Crystal record: LuY2Fe3Co6 (R-3m)

This crystal was built from LaY2Fe9 (R-3m) by replacing La by Lu, then replacing 66.7% of the Fe by Co in an ordered pattern.

r2SCAN: meta-GGA DFT (VASP), gave the structure
PBEsol: plane-wave DFT (VASP), relaxed for itself
SevenNet-0: machine-learned potential, relaxed for itself
N12: plane-wave DFT (VASP), at the r2SCAN geometry

Computing times, on virtual CPUs of a shared Intel Xeon server
Method | k-points | One run
r2SCAN (VASP) | 8×8×8 | not given
r2SCAN (GPAW) | 8×8×8 | 43 min on 8 CPUs
PBEsol (VASP) | 8×8×8 | not given
N12 (VASP) | 8×8×8 | not given
SevenNet-0 | n/a | under 1 s on 1 CPU
PBEsol+DMFT (w2dynamics) | 8×8×8 | not given
One run is the wall time to compute the 12-atom cell from scratch, at fixed geometry with those k-points, plus any analysis of its bands, orbitals and charges, which differs between methods. DMFT's k-points and times are for primitive cells, which can have fewer atoms, and one run covers its bands and all the iterations of its loop.

r2SCAN tends to overstate a metal's moments. N12 is a nonseparable gradient functional of the Minnesota family, fitted to molecules and solids. The density of states is a broadened average over interpolated bands, and can be 20% or more from the value at the Fermi level itself. The spins were started parallel, and another order may lie lower.

The crystal is trigonal (R-3m). Its primitive cell in POSCAR format:
LuY2Fe3Co6
1.0
-5.0986 0 0
2.5493 -4.4155 0
2.5493 1.4718 7.8384
Fe Co Y Lu
3 6 2 1
Direct
0 0.5 0.5
0.6663 0.3331 0.9994
0.3337 0.6669 0.0006
0.6624 0.5809 0.2434
0.3376 0.4191 0.7566
0.6624 0.0815 0.2434
0.3376 0.9185 0.7566
0.1619 0.5809 0.2434
0.8381 0.4191 0.7566
0.2826 0.1413 0.4238
0.7174 0.8587 0.5762
0 0 0

At 0 K, SevenNet-0 finds no imaginary vibration in a supercell of 48 atoms.

Property | r2SCAN | PBEsol | SevenNet-0 | N12
Formation energy (eV/atom) | −0.156 | −0.172 | −0.210 | n/a
Spin moment per atom (μB) | 1.21 | 1.07 | n/a | 1.07
Volume per atom (Å³) | 14.71 | 13.93 | 14.60 | n/a
Bulk modulus (GPa) | n/a | n/a | 97 | n/a
Density of states within 0.4 eV of E_F (states/eV per atom) | 0.70 | 1.08 | n/a | 1.08

It has no band gap in r2SCAN, and the states at the Fermi level are mainly Co d. Dynamical mean-field theory (PBEsol+DMFT in w2dynamics; U = 7.3 eV and J = 0.88 eV on Co d; U = 6.6 eV and J = 0.82 eV on Fe d; no 4f states) describes the paramagnet at 600 K. Such results depend on U and J. The paramagnet is a bad metal, in which d electrons of Fe scatter too strongly to form quasiparticles, so it has no mass enhancement. It has unscreened d moments of up to 2.0 μB.